Relaxed structures: FeF3

One point defect at a time was put into strained FeF3: F vacancy; Li interstitial. The perfect cell has 32 atoms. Its lattice was held, and the atoms relaxed.

FeF3 (R-3c), under +1.5% of biaxial strain in the (0001) plane, spin-polarized, relaxed in PBE:
{"group": "R-3c", "cell": {"a": 5.5, "c": 13.421}, "sites": [["F", "18e", 0, 0.4751, 0.75], ["Fe", "6b", 0, 0, 0]]}

A neutral Li interstitial in FeF3 (R-3c), under +1.5% of biaxial strain in the (0001) plane, 32-atom cell, spin-polarized, relaxed in PBE:
{"group": "R3", "cell": {"a": 11.0, "c": 13.421}, "sites": [["F", "9b", 0.0014, 0.2288, 0.7467], ["F", "9b", 0.0055, 0.2752, 0.2455], ["F", "9b", 0.0494, 0.1552, 0.4089], ["F", "9b", 0.0569, 0.6706, 0.4189], ["F", "9b", 0.0632, 0.8939, 0.9142], ["F", "9b", 0.1283, 0.6712, 0.919], ["F", "9b", 0.1657, 0.0625, 0.0804], ["F", "9b", 0.1695, 0.1175, 0.5824], ["Fe", "3a", 0, 0, 0.5093], ["Fe", "3a", 0, 0, 0.9951], ["Fe", "9b", 0.1661, 0.8326, 0.3338], ["Fe", "9b", 0.1664, 0.3348, 0.831], ["Li", "3a", 0, 0, 0.3026]]}
